Tetragonal Na2PtH2 from first principles

Na2PtH2 was built from Rb2PtH2 (I4/mmm) by replacing Rb by Na.

We optimised the atoms and lattice with plane-wave HSE06 in VASP, keeping the symmetry. We then ran SCAN (GPAW) and the hybrid RS-DDH (VASP) on the result. For comparison we relaxed it with r2SCAN (VASP).

Computing times, on virtual CPUs of a shared Intel Xeon server
Method | k-points | One run
HSE06 (VASP) | 3×3×3 | not given
r2SCAN (VASP) | 6×6×6 | not given
SCAN (GPAW) | 6×6×6 | 85 s on 2 CPUs
RS-DDH (VASP) | 4×4×4 | not given
One run is the wall time to compute the 5-atom cell from scratch, at fixed geometry with those k-points, plus any analysis of its bands, orbitals and charges, which differs between methods. One run of RS-DDH (VASP) leaves out the run for its permittivity. Semilocal runs correct the energies, forces and stresses of HSE06 (VASP) for a coarse k-mesh, and a single run's time leaves them out.

Spin-orbit coupling is left out of the properties listed below, though the crystal holds Pt. RS-DDH is a range-separated dielectric-dependent hybrid on PBE, with a quarter of exact exchange within the Thomas-Fermi range and a share 1/ε∞ beyond it. By the cell's electronic permittivity in PBEsol, 1/ε∞ is 20.5%. The HSE06 k-mesh is coarse, which can put its gap about 0.05 eV off.

{"space_group": "I4/mmm (No. 139)", "abc_angstrom": [4.81, 4.81, 7.438], "angles": [90, 90, 90], "sites": [["H", "4e", 0, 0, 0.2224], ["Na", "4d", 0, 0.5, 0.25], ["Pt", "2a", 0, 0, 0]]}

Na has 4 H at 2.41 Å.

Property | Method and value
Band gap (eV) | HSE06 gives 2.28, r2SCAN gives 1.89, SCAN gives 1.76, RS-DDH gives 2.71
Formation energy (eV/atom) | HSE06 gives −0.357, r2SCAN gives −0.361
Volume per atom (Å³) | HSE06 gives 17.21, r2SCAN gives 16.60
Harmonic-mean electron mass (m_e) | r2SCAN gives 0.386

PBEsol in the program Quantum ESPRESSO disagrees on the formation energy, giving −0.236 eV/atom. The machine-learned potential SevenNet-0 has no result, as it relaxes the crystal to another structure.

At 0 K, PBEsol in the program Quantum ESPRESSO finds no imaginary vibration at the zone centre.